Crystal record: Ti5Mo3C2N2 (C2)

The starting structure is that of Ti2N (I4_1/amd), with 3/8 of the Ti replaced by Mo and 1/2 of the N replaced by C in one ordered arrangement.

How was it computed?
Structure relaxed by r2SCAN in the program VASP. Also run on that structure: the hybrid HSE06 (VASP). Relaxed separately: PBEsol (VASP) and the machine-learned potential PET-MAD-S 1.6.

Computing times, on virtual CPUs of a shared Intel Xeon server
Method | k-points | One run
r2SCAN (VASP) | 7×7×6 | 3.6 min on 8 CPUs
PBEsol (VASP) | 7×7×6 | 5.1 min on 4 CPUs
HSE06 (VASP) | 6×6×6 | 64 min on 16 CPUs
PET-MAD-S 1.6 | n/a | under 1 s on 1 CPU
One run is the wall time to compute the 12-atom cell from scratch, at fixed geometry with those k-points, plus any analysis of its bands, orbitals and charges, which differs between methods. HSE06 (VASP) takes its exact exchange from every second k-point along each axis.

The formation energy's elemental references include diamond-cubic C. HSE06 tends to make a metal's bands too wide and its moments too large, so a GGA is often nearer to measurement. The density of states is a broadened average over interpolated bands, and can be 20% or more from the value at the Fermi level itself.

Where are the atoms?
The crystal is monoclinic (C2). Its primitive cell in extended XYZ format, in Å:
12
Lattice="2.9447 4.3449 -0.0035 2.9447 -4.3449 -0.0035 0.0797 0 -5.9536" pbc="T T T"
C 2.945 0.068 -0.004
C 2.985 4.333 -2.98
N 4.424 -2.211 -4.451
N 1.545 -2.211 -1.51
Ti 2.945 -2.016 -0.004
Ti 1.371 0.113 -4.617
Ti 2.985 -2.285 -2.98
Ti 2.985 2.237 -2.98
Ti 4.598 0.113 -1.343
Mo 2.945 2.157 -0.004
Mo 4.383 -0.149 -4.375
Mo 1.586 -0.149 -1.585

What does the calculation predict?
Method | Formation energy (eV/atom) | Volume per atom (Å³) | Bulk modulus (GPa) | Density of states within 0.4 eV of E_F (states/eV per atom)
r2SCAN | −0.824 | 12.70 | n/a | 0.59
HSE06 | n/a | n/a | n/a | 0.41
PBEsol | −0.823 | 12.41 | n/a | 0.65
PET-MAD-S 1.6 | −0.860 | 12.55 | 194 | n/a

It has no band gap in r2SCAN, and the states at the Fermi level are mainly Ti d and Mo d. It has none in HSE06 either.

What is known of its stability?
At 0 K, PET-MAD-S 1.6 finds no imaginary vibration in a supercell of 48 atoms.